Relaxed structures: Sb5Se5S2

Films of Sb5Se5S2 with (100) faces were cut to different thicknesses. Each has the bulk's composition, and bare surfaces. Indices refer to the conventional cell of the ordered crystal (C2/m). The in-plane lattice was held at the bulk's, and all atoms relaxed.

The (100) surface of Sb5Se5S2 (C2/m), 6.6 Å film, relaxed in PBEsol:
12
Lattice="4.1167 0 0 0 11.8362 0 0 0 19.0835" pbc="T T F"
Se 0 6.12 6.376
Sb 2.058 4.853 7.504
Se 0 10.516 7.665
Sb 0 1.24 8.385
S 2.058 7.117 9.164
Se 0 4.019 9.542
Sb 2.058 9.937 9.542
S 2.058 0.921 9.92
Sb 0 6.798 10.699
Se 0 9.358 11.419
Sb 2.058 3.186 11.58
Se 0 1.918 12.708

The (100) surface of Sb5Se5S2 (C2/m), 13.1 Å film, relaxed in PBEsol:
24
Lattice="4.1167 0 0 0 11.8362 0 0 0 25.6363" pbc="T T F"
Se 0 10.076 5.93
Se 0 6.385 7.395
Sb 2.058 9.16 7.378
Sb 0 0.605 7.844
Sb 2.058 5.586 8.921
S 2.058 11.323 8.865
Se 0 2.554 9.683
S 2.058 7.731 10.134
Sb 2.058 1.854 11.538
Se 0 10.124 11.694
Sb 0 7.49 12.035
Se 2.058 4.455 12.062
Se 0 1.684 13.574
Sb 2.058 10.485 13.602
Se 2.058 7.851 13.942
Sb 0 4.286 14.098
S 0 10.244 15.502
Se 2.058 3.585 15.954
Sb 0 0.553 16.716
S 0 6.653 16.771
Sb 2.058 5.535 17.793
Se 2.058 11.591 18.241
Sb 0 8.816 18.258
Se 2.058 7.899 19.707

The (100) surface of Sb5Se5S2 (C2/m), 19.7 Å film, relaxed in PBEsol:
36
Lattice="4.1167 0 0 0 11.8362 0 0 0 32.1892" pbc="T T F"
Se 0 6.927 7.212
Se 0 10.383 7.538
Sb 2.058 5.558 8.211
Sb 0 1.122 8.263
Sb 2.058 9.801 9.367
S 2.058 0.613 9.689
Se 0 3.865 9.799
S 2.058 7.088 10.259
Sb 2.058 2.872 11.42
Se 0 9.87 11.54
Sb 0 7.175 11.994
Se 0 1.364 12.82
Se 2.058 4.844 13.259
Sb 2.058 10.727 13.71
Se 2.058 8 14.018
Sb 0 3.366 14.624
S 0 10.675 15.413
Se 2.058 2.12 16.095
Sb 0 8.038 16.095
S 0 5.402 16.776
Sb 0 0.874 17.566
Se 2.058 8.077 18.171
Sb 2.058 5.35 18.48
Se 2.058 11.233 18.931
Se 0 2.877 19.369
Sb 0 8.902 20.195
Se 0 6.207 20.649
Sb 2.058 1.369 20.769
S 2.058 8.989 21.93
Se 0 0.375 22.39
S 2.058 3.627 22.501
Sb 2.058 6.275 22.822
Sb 0 3.118 23.926
Sb 2.058 10.519 23.978
Se 0 5.693 24.651
Se 0 9.15 24.977
